Relaxed structures: WCr2

In WCr2, a fraction x of the Cr atoms was replaced by Mo. Every composition used one cell of 6 atoms with 4 of these sites, and the atoms and the lattice relaxed.

WCr2 (Fmmm), relaxed in r2SCAN (our DFT code):
{"group": "Fmmm", "cell": {"a": 4.186, "b": 4.191, "c": 8.86}, "sites": [["Cr", "8i", 0, 0, 0.3282], ["W", "4a", 0, 0, 0]]}

WCr2 (Fmmm), relaxed in PBEsol (our DFT code):
{"group": "Fmmm", "cell": {"a": 4.164, "b": 4.169, "c": 8.816}, "sites": [["Cr", "8i", 0, 0, 0.3283], ["W", "4a", 0, 0, 0]]}

WCr2 (Fmmm), relaxed in TM (VASP):
{"group": "Fmmm", "cell": {"a": 4.175, "b": 4.18, "c": 8.843}, "sites": [["Cr", "8i", 0, 0, 0.3275], ["W", "4a", 0, 0, 0]]}

WCr2 (Fmmm), relaxed in HSE06 (our DFT code):
{"group": "Fmmm", "cell": {"a": 4.171, "b": 4.178, "c": 8.82}, "sites": [["Cr", "8i", 0, 0, 0.3271], ["W", "4a", 0, 0, 0]]}

WCr2 (Fmmm), relaxed in HSEsol+SOC (our DFT code):
{"group": "Fmmm", "cell": {"a": 4.144, "b": 4.149, "c": 8.765}, "sites": [["Cr", "8i", 0, 0, 0.327], ["W", "4a", 0, 0, 0]]}

W2Cr3Mo (Amm2), relaxed in PBEsol (our DFT code):
{"group": "Amm2", "cell": {"a": 4.234, "b": 4.245, "c": 8.994}, "sites": [["Cr", "2a", 0, 0, 0.668], ["Cr", "2b", 0.5, 0, 0.1695], ["Cr", "2b", 0.5, 0, 0.8304], ["Mo", "2a", 0, 0, 0.3274], ["W", "2a", 0, 0, 0.0007], ["W", "2b", 0.5, 0, 0.5041]]}

W2Cr3Mo (Amm2), relaxed in HSE06 (our DFT code):
{"group": "Amm2", "cell": {"a": 4.246, "b": 4.253, "c": 9.002}, "sites": [["Cr", "2a", 0, 0, 0.6685], ["Cr", "2b", 0.5, 0, 0.1706], ["Cr", "2b", 0.5, 0, 0.8294], ["Mo", "2a", 0, 0, 0.3255], ["W", "2a", 0, 0, 0.0012], ["W", "2b", 0.5, 0, 0.5049]]}

WCrMo (Fmm2), relaxed in r2SCAN (our DFT code):
{"group": "Fmm2", "cell": {"a": 4.329, "b": 4.337, "c": 9.19}, "sites": [["Cr", "4a", 0, 0, 0.6667], ["Mo", "4a", 0, 0, 0.3287], ["W", "4a", 0, 0, 0.0046]]}

WCrMo (Fmm2), relaxed in PBEsol (our DFT code):
{"group": "Fmm2", "cell": {"a": 4.304, "b": 4.313, "c": 9.138}, "sites": [["Cr", "4a", 0, 0, 0.6666], ["Mo", "4a", 0, 0, 0.329], ["W", "4a", 0, 0, 0.0044]]}

WCrMo (Fmm2), relaxed in TM (VASP):
{"group": "Fmm2", "cell": {"a": 4.322, "b": 4.329, "c": 9.182}, "sites": [["Cr", "4a", 0, 0, 0.6667], ["Mo", "4a", 0, 0, 0.3283], ["W", "4a", 0, 0, 0.005]]}

WCrMo (Fmm2), relaxed in HSE06 (our DFT code):
{"group": "Fmm2", "cell": {"a": 4.317, "b": 4.32, "c": 9.15}, "sites": [["Cr", "4a", 0, 0, 0.6672], ["Mo", "4a", 0, 0, 0.3271], ["W", "4a", 0, 0, 0.0057]]}

WCrMo (Fmm2), relaxed in HSEsol+SOC (our DFT code):
{"group": "Fmm2", "cell": {"a": 4.289, "b": 4.294, "c": 9.1}, "sites": [["Cr", "4a", 0, 0, 0.6672], ["Mo", "4a", 0, 0, 0.3271], ["W", "4a", 0, 0, 0.0057]]}

W2CrMo3 (Amm2), relaxed in PBEsol (our DFT code):
{"group": "Amm2", "cell": {"a": 4.368, "b": 4.378, "c": 9.298}, "sites": [["Cr", "2a", 0, 0, 0.6655], ["Mo", "2a", 0, 0, 0.3314], ["Mo", "2b", 0.5, 0, 0.1675], ["Mo", "2b", 0.5, 0, 0.8317], ["W", "2a", 0, 0, 0.0013], ["W", "2b", 0.5, 0, 0.5026]]}

W2CrMo3 (Amm2), relaxed in HSE06 (our DFT code):
{"group": "Amm2", "cell": {"a": 4.386, "b": 4.388, "c": 9.299}, "sites": [["Cr", "2a", 0, 0, 0.6661], ["Mo", "2a", 0, 0, 0.33], ["Mo", "2b", 0.5, 0, 0.1681], ["Mo", "2b", 0.5, 0, 0.8308], ["W", "2a", 0, 0, 0.0019], ["W", "2b", 0.5, 0, 0.5031]]}

WMo2 (Fmmm), relaxed in r2SCAN (our DFT code):
{"group": "Fmmm", "cell": {"a": 4.456, "b": 4.467, "c": 9.48}, "sites": [["Mo", "8i", 0, 0, 0.3333], ["W", "4a", 0, 0, 0]]}

WMo2 (Fmmm), relaxed in PBEsol (our DFT code):
{"group": "Fmmm", "cell": {"a": 4.431, "b": 4.439, "c": 9.425}, "sites": [["Mo", "8i", 0, 0, 0.3333], ["W", "4a", 0, 0, 0]]}

WMo2 (Fmmm), relaxed in TM (VASP):
{"group": "Fmmm", "cell": {"a": 4.453, "b": 4.463, "c": 9.473}, "sites": [["Mo", "8i", 0, 0, 0.3332], ["W", "4a", 0, 0, 0]]}

WMo2 (Fmmm), relaxed in HSE06 (our DFT code):
{"group": "Fmmm", "cell": {"a": 4.448, "b": 4.452, "c": 9.417}, "sites": [["Mo", "8i", 0, 0, 0.3328], ["W", "4a", 0, 0, 0]]}

WMo2 (Fmmm), relaxed in HSEsol+SOC (our DFT code):
{"group": "Fmmm", "cell": {"a": 4.423, "b": 4.427, "c": 9.372}, "sites": [["Mo", "8i", 0, 0, 0.3328], ["W", "4a", 0, 0, 0]]}
